Relaxed structures: Zr2IrPtSi2

Films of Zr2IrPtSi2 with (100) faces were cut to different thicknesses. Each has the bulk's composition, and bare surfaces. Indices refer to the conventional cell of the ordered crystal (Pmn21). The in-plane lattice was held at the bulk's, and all atoms relaxed.

Zr2IrPtSi2 (Pmn21), relaxed in r2SCAN+rVV10+SOC:
{"group": "Pmn2_1", "cell": {"a": 3.91, "b": 6.594, "c": 7.462}, "sites": [["Ir", "2a", 0, 0.1043, 0.9358], ["Pt", "2a", 0, 0.6007, 0.5652], ["Si", "2a", 0, 0.4778, 0.8802], ["Si", "2a", 0, 0.9783, 0.6185], ["Zr", "2a", 0, 0.2258, 0.3214], ["Zr", "2a", 0, 0.7329, 0.1789]]}

The (100) surface of Zr2IrPtSi2 (Pmn21), 3.9 Å film, relaxed in r2SCAN:
12
Lattice="6.6121 0 0 0 7.4845 0 0 0 14.9495" pbc="T T F"
Si 2.908 4.722 6.235
Si 6.227 6.503 6.174
Zr 1.507 1.307 6.626
Zr 4.936 2.418 6.601
Pt 3.802 6.96 6.808
Ir 0.476 4.285 6.873
Ir 6.136 0.543 8.076
Pt 2.81 3.218 8.141
Zr 5.105 5.049 8.324
Zr 1.676 6.161 8.349
Si 3.704 0.98 8.714
Si 0.385 2.761 8.776

The (100) surface of Zr2IrPtSi2 (Pmn21), 3.9 Å film, relaxed in PBEsol:
12
Lattice="6.5659 0 0 0 7.4519 0 0 0 14.9495" pbc="T T F"
Si 6.255 6.488 6.17
Si 2.958 4.671 6.253
Zr 1.483 1.31 6.677
Zr 4.862 2.415 6.656
Pt 3.807 6.937 6.756
Ir 0.503 4.259 6.855
Ir 6.063 0.533 8.094
Pt 2.759 3.211 8.193
Zr 5.083 5.036 8.273
Zr 1.704 6.141 8.294
Si 3.608 0.945 8.696
Si 0.311 2.763 8.78

The (100) surface of Zr2IrPtSi2 (Pmn21), 3.9 Å film, relaxed in r2SCAN+rVV10+SOC:
12
Lattice="6.5941 0 0 0 7.4624 0 0 0 14.9495" pbc="T T F"
Si 2.894 4.717 6.223
Si 6.206 6.484 6.174
Zr 1.512 1.304 6.618
Zr 4.924 2.402 6.589
Pt 3.786 6.946 6.818
Ir 0.474 4.265 6.868
Ir 6.12 0.534 8.081
Pt 2.808 3.215 8.132
Zr 5.082 5.036 8.332
Zr 1.67 6.133 8.36
Si 3.7 0.986 8.726
Si 0.388 2.752 8.776

The (100) surface of Zr2IrPtSi2 (Pmn21), 5.8 Å film, relaxed in r2SCAN:
18
Lattice="6.6121 0 0 0 7.4845 0 0 0 16.8989" pbc="T T F"
Si 6.352 6.437 6.298
Si 3.106 4.688 6.357
Ir 0.729 4.224 6.545
Zr 4.883 2.537 6.629
Pt 3.988 7.03 6.578
Zr 1.435 1.205 6.656
Ir 6.135 0.613 8.449
Si 3.534 0.852 8.449
Si 0.217 3.038 8.449
Pt 2.721 3.175 8.449
Zr 5.027 5.162 8.449
Zr 1.673 6.018 8.449
Zr 1.435 1.205 10.243
Zr 4.883 2.537 10.27
Pt 3.988 7.03 10.321
Ir 0.729 4.224 10.354
Si 3.106 4.688 10.542
Si 6.352 6.437 10.601

The (100) surface of Zr2IrPtSi2 (Pmn21), 5.8 Å film, relaxed in PBEsol:
18
Lattice="6.5659 0 0 0 7.4519 0 0 0 16.8989" pbc="T T F"
Si 6.32 6.414 6.325
Si 3.091 4.673 6.368
Zr 4.847 2.519 6.636
Ir 0.722 4.2 6.552
Pt 3.958 6.994 6.586
Zr 1.43 1.203 6.669
Ir 6.067 0.592 8.449
Si 3.498 0.867 8.449
Si 0.206 3.001 8.449
Pt 2.694 3.187 8.449
Zr 5 5.124 8.449
Zr 1.672 6.014 8.449
Zr 1.43 1.203 10.23
Zr 4.847 2.519 10.263
Ir 0.722 4.2 10.347
Pt 3.958 6.994 10.313
Si 3.091 4.673 10.531
Si 6.32 6.414 10.574

The (100) surface of Zr2IrPtSi2 (Pmn21), 5.8 Å film, relaxed in r2SCAN+rVV10+SOC:
18
Lattice="6.5941 0 0 0 7.4624 0 0 0 16.8989" pbc="T T F"
Si 3.098 4.676 6.348
Si 6.332 6.427 6.3
Ir 0.725 4.212 6.547
Zr 4.868 2.516 6.627
Pt 3.973 7.01 6.577
Zr 1.445 1.215 6.651
Ir 6.112 0.598 8.449
Si 3.523 0.845 8.449
Si 0.213 3.02 8.449
Pt 2.715 3.172 8.449
Zr 5.015 5.146 8.449
Zr 1.67 6.002 8.449
Zr 1.445 1.215 10.248
Zr 4.868 2.516 10.272
Pt 3.973 7.01 10.322
Ir 0.725 4.212 10.352
Si 3.098 4.676 10.551
Si 6.332 6.427 10.598

The (100) surface of Zr2IrPtSi2 (Pmn21), 7.8 Å film, relaxed in r2SCAN+rVV10+SOC:
24
Lattice="6.5941 0 0 0 7.4624 0 0 0 18.8484" pbc="T T F"
Si 3.058 4.744 6.252
Si 6.272 6.285 6.283
Zr 1.53 1.323 6.631
Zr 4.936 2.538 6.616
Ir 0.747 4.223 6.604
Pt 3.999 6.933 6.573
Ir 6.145 0.577 8.175
Pt 2.815 3.186 8.323
Si 3.571 0.781 8.444
Si 0.257 3.026 8.533
Zr 1.685 6.034 8.515
Zr 5.027 5.123 8.554
Zr 1.567 1.392 10.294
Zr 4.909 2.303 10.334
Si 6.337 6.757 10.316
Si 3.023 4.512 10.404
Pt 3.779 6.917 10.525
Ir 0.449 4.308 10.673
Ir 5.847 0.491 12.244
Zr 5.064 5.054 12.218
Zr 1.658 6.27 12.232
Pt 2.595 3.202 12.276
Si 3.536 1.013 12.596
Si 0.322 2.554 12.565
